Relaxed structures: Cu2GeSe3

In Cu2GeSe3, a fraction x of the Ge atoms was replaced by Ti. Every composition used one cell of 12 atoms with 2 of these sites, and the atoms and the lattice relaxed.

Cu2GeSe3 (Cm), relaxed in r2SCAN (VASP):
{"group": "Cm", "cell": {"a": 6.824, "b": 11.725, "c": 3.987, "beta": 125.73}, "sites": [["Cu", "4b", 0.4994, 0.1671, 0.999], ["Ge", "2a", 0.0291, 0, 0.0296], ["Se", "2a", 0.2552, 0.5, 0.2555], ["Se", "4b", 0.2623, 0.1699, 0.2622]]}

Cu2GeSe3 (started in Cm), relaxed in PBEsol (GPAW) (doubtful: it relaxed to a cell whose proportions differ from the given one's by over 8%):
{"group": "Imm2", "cell": {"a": 3.987, "b": 11.679, "c": 5.488}, "sites": [["Cu", "4d", 0, 0.3329, 0.0012], ["Ge", "2a", 0, 0, 0.9724], ["Se", "2b", 0, 0.5, 0.7483], ["Se", "4d", 0, 0.1715, 0.7347]]}

Cu4TiGeSe6 (Cm), relaxed in PBEsol (GPAW) (doubtful: it relaxed to a cell whose proportions differ from the given one's by over 8%):
{"group": "Cm", "cell": {"a": 6.815, "b": 11.581, "c": 6.783, "beta": 108.01}, "sites": [["Cu", "4b", 0.499, 0.3322, 0.4983], ["Cu", "4b", 0.4998, 0.1699, 0.0025], ["Ge", "2a", 0.483, 0, 0.518], ["Se", "2a", 0.363, 0.5, 0.6201], ["Se", "2a", 0.3832, 0, 0.1371], ["Se", "4b", 0.3638, 0.1724, 0.6349], ["Se", "4b", 0.3688, 0.3357, 0.1289], ["Ti", "2a", 0.0004, 0, 0.0032]]}

Cu2TiSe3 (Cm), relaxed in r2SCAN (VASP):
{"group": "Cm", "cell": {"a": 6.889, "b": 11.634, "c": 3.999, "beta": 125.47}, "sites": [["Cu", "4b", 0.0003, 0.3315, 0.0002], ["Se", "2a", 0.2599, 0.5, 0.2601], ["Se", "4b", 0.2631, 0.1676, 0.2631], ["Ti", "2a", 0.0209, 0, 0.021]]}

Cu2TiSe3 (started in Cm), relaxed in PBEsol (GPAW) (doubtful: it relaxed to a cell whose proportions differ from the given one's by over 8%):
{"group": "Imm2", "cell": {"a": 3.968, "b": 11.542, "c": 5.567}, "sites": [["Cu", "4d", 0, 0.3327, 0.0006], ["Se", "2b", 0, 0.5, 0.7408], ["Se", "4d", 0, 0.169, 0.7363], ["Ti", "2a", 0, 0, 0.9781]]}
